HfZrAsP (P-6m2)

The starting structure is a calculated one from the Open Quantum Materials Database.

Our DFT code relaxed the cell in r2SCAN, with our DFT code's soft PAW datasets, plane waves to 500 eV, Gaussian smearing of 0.1 eV. That geometry also served for RPA@r2SCAN (VASP). A copy was also relaxed with the hybrid HSE06 (our DFT code) and PBEsol (our DFT code).

Computing times, on virtual CPUs of a shared AMD EPYC server
Method | k-points | One run
r2SCAN (our DFT code) | 13×13×3 | 96 s on 1 CPU
PBEsol (our DFT code) | 13×13×3 | 50 s on 1 CPU
rSCAN (VASP) | 13×13×3 | not given
TM (VASP) | 13×13×3 | not given
HSE06 (our DFT code) | 11×11×3 | 64 s on 8 CPUs
HISS (our DFT code) | 11×11×3 | 58 s on 8 CPUs
RPA@r2SCAN (VASP) | n/a | not given
One run is the wall time to compute the 8-atom cell from scratch, at fixed geometry with those k-points, plus any analysis of its bands, orbitals and charges, which differs between methods. The RPA's time for a cell covers about twenty starts of its program, on the primitive cell and several k-meshes, which count as one run.

The formation energy's elemental references include orthorhombic P. The RPA's numerical error is about 5 meV per atom in a crystal with a clear gap and 15 in one without, or at times three times that, so it doesn't resolve smaller differences. HSE06 tends to make a metal's bands too wide and its moments too large, so a GGA is often nearer to measurement. The density of states is a broadened average over interpolated bands, and can be 20% or more from the value at the Fermi level itself.

The crystal is hexagonal (P-6m2). Its primitive cell in POSCAR format:
HfZrAsP
1.0
3.7369 0 0
-1.8684 3.2362 0
0 0 12.6288
P As Zr Hf
2 2 2 2
Direct
0.6667 0.3333 0.2538
0.6667 0.3333 0.7462
0 0 0
0.3333 0.6667 0.5
0.3333 0.6667 0.1396
0.3333 0.6667 0.8604
0 0 0.3633
0 0 0.6367

Formation energy (eV/atom): r2SCAN gives −1.435, HSE06 gives −1.445, PBEsol gives −1.346, RPA@r2SCAN gives −1.341
Volume per atom (Å³): r2SCAN gives 19.09, HSE06 gives 18.91, PBEsol gives 18.57
Bulk modulus (GPa): r2SCAN gives 139, HSE06 gives 143, PBEsol gives 143
Density of states at E_F (states/eV per atom): r2SCAN gives 0.26, HSE06 gives 0.21, PBEsol gives 0.24
Shear modulus (GPa): r2SCAN gives 85, HSE06 gives 84, PBEsol gives 84
Debye temperature from elasticity (K): r2SCAN gives 398, HSE06 gives 395, PBEsol gives 396

It has no band gap in r2SCAN, and the states at the Fermi level are mainly Zr d and Hf d. It has none in HSE06 or HISS either.

At 0 K, PBEsol finds no imaginary vibration at the zone centre.